Relaxed structures: KRuO3

Biaxial strain was applied to KRuO3 in the (001) plane. Positive strain is tensile. Indices refer to the conventional cell of the ordered crystal (P21/c). The atoms and the rest of the lattice relaxed, so that the only stress is the imposed one.

KRuO3 (P21/c), spin-polarized, relaxed in r2SCAN:
{"group": "P2_1/c", "cell": {"a": 7.0, "b": 5.461, "c": 11.201, "beta": 116.01}, "sites": [["K", "4e", 0.2193, 0.7262, 0.654], ["O", "4e", 0.1893, 0.2489, 0.0281], ["O", "4e", 0.3533, 0.5535, 0.3898], ["O", "4e", 0.4519, 0.053, 0.3807], ["Ru", "4e", 0.4192, 0.2494, 0.5057]]}

KRuO3 (P21/c), -0.5% biaxial strain in the (001) plane, spin-polarized, relaxed in HSE06:
{"group": "P2_1/c", "cell": {"a": 7.229, "b": 5.42, "c": 11.58, "beta": 117.94}, "sites": [["K", "4e", 0.23, 0.7173, 0.6571], ["O", "4e", 0.1846, 0.2441, 0.0051], ["O", "4e", 0.3666, 0.5543, 0.3874], ["O", "4e", 0.4663, 0.0538, 0.3866], ["Ru", "4e", 0.4172, 0.2499, 0.4994]]}

KRuO3 (P21/c), -0.5% biaxial strain in the (001) plane, spin-polarized, relaxed in r2SCAN:
{"group": "P2_1/c", "cell": {"a": 6.965, "b": 5.434, "c": 11.206, "beta": 115.69}, "sites": [["K", "4e", 0.2176, 0.7276, 0.6545], ["O", "4e", 0.1891, 0.2495, 0.0306], ["O", "4e", 0.3518, 0.5542, 0.3905], ["O", "4e", 0.4506, 0.0537, 0.3805], ["Ru", "4e", 0.4188, 0.2493, 0.5065]]}

KRuO3 (P21/c), +0.5% biaxial strain in the (001) plane, spin-polarized, relaxed in HSE06:
{"group": "P2_1/c", "cell": {"a": 7.302, "b": 5.475, "c": 11.584, "beta": 118.61}, "sites": [["K", "4e", 0.2333, 0.713, 0.6568], ["O", "4e", 0.1837, 0.2427, 0.9982], ["O", "4e", 0.3706, 0.553, 0.386], ["O", "4e", 0.4701, 0.0526, 0.3876], ["Ru", "4e", 0.4177, 0.2499, 0.9976]]}

KRuO3 (P21/c), +0.5% biaxial strain in the (001) plane, spin-polarized, relaxed in r2SCAN:
{"group": "P2_1/c", "cell": {"a": 7.034, "b": 5.489, "c": 11.2, "beta": 116.34}, "sites": [["K", "4e", 0.2212, 0.7245, 0.6536], ["O", "4e", 0.1892, 0.2482, 0.0254], ["O", "4e", 0.355, 0.5528, 0.389], ["O", "4e", 0.4533, 0.0524, 0.381], ["Ru", "4e", 0.4195, 0.2495, 0.505]]}

KRuO3 (P21/c), +1% biaxial strain in the (001) plane, spin-polarized, relaxed in HSE06:
{"group": "P2_1/c", "cell": {"a": 7.339, "b": 5.502, "c": 11.585, "beta": 118.95}, "sites": [["K", "4e", 0.2348, 0.7112, 0.6565], ["O", "4e", 0.1832, 0.2421, 0.9947], ["O", "4e", 0.3726, 0.5523, 0.3853], ["O", "4e", 0.4721, 0.0521, 0.3882], ["Ru", "4e", 0.4179, 0.2498, 0.9967]]}

KRuO3 (P21/c), +1% biaxial strain in the (001) plane, spin-polarized, relaxed in PBEsol:
{"group": "P2_1/c", "cell": {"a": 7.337, "b": 5.512, "c": 11.341, "beta": 119.46}, "sites": [["K", "4e", 0.2345, 0.7148, 0.651], ["O", "4e", 0.1812, 0.2425, 0.9979], ["O", "4e", 0.371, 0.5475, 0.3821], ["O", "4e", 0.4653, 0.0486, 0.3839], ["Ru", "4e", 0.4177, 0.25, 0.4976]]}

KRuO3 (P21/c), +1% biaxial strain in the (001) plane, spin-polarized, relaxed in r2SCAN:
{"group": "P2_1/c", "cell": {"a": 7.07, "b": 5.516, "c": 11.203, "beta": 116.7}, "sites": [["K", "4e", 0.2231, 0.7226, 0.6532], ["O", "4e", 0.1891, 0.2474, 0.0224], ["O", "4e", 0.3567, 0.5522, 0.3882], ["O", "4e", 0.4548, 0.0518, 0.3813], ["Ru", "4e", 0.4198, 0.2496, 0.5042]]}

KRuO3 (P21/c), +1% biaxial strain in the (001) plane, other dimensions held, spin-polarized, relaxed in HSE06:
{"group": "P2_1/c", "cell": {"a": 7.339, "b": 5.502, "c": 11.604, "beta": 118.53}, "sites": [["K", "4e", 0.2354, 0.7095, 0.6579], ["O", "4e", 0.1821, 0.2418, 0.9932], ["O", "4e", 0.3751, 0.5522, 0.3857], ["O", "4e", 0.4743, 0.052, 0.3889], ["Ru", "4e", 0.4177, 0.2498, 0.9964]]}

KRuO3 (P21/c), +1% biaxial strain in the (001) plane, other dimensions held, spin-polarized, relaxed in PBEsol:
{"group": "P2_1/c", "cell": {"a": 7.337, "b": 5.512, "c": 11.303, "beta": 118.76}, "sites": [["K", "4e", 0.2336, 0.7137, 0.6518], ["O", "4e", 0.1809, 0.2424, 0.9977], ["O", "4e", 0.3733, 0.5477, 0.3826], ["O", "4e", 0.4672, 0.0485, 0.3842], ["Ru", "4e", 0.4177, 0.25, 0.4977]]}

KRuO3 (P21/c), +1% biaxial strain in the (001) plane, other dimensions held, spin-polarized, relaxed in r2SCAN:
{"group": "P2_1/c", "cell": {"a": 7.07, "b": 5.516, "c": 11.225, "beta": 116.27}, "sites": [["K", "4e", 0.2233, 0.7213, 0.6545], ["O", "4e", 0.1878, 0.2471, 0.0211], ["O", "4e", 0.359, 0.552, 0.3885], ["O", "4e", 0.4569, 0.0517, 0.382], ["Ru", "4e", 0.4195, 0.2496, 0.5039]]}
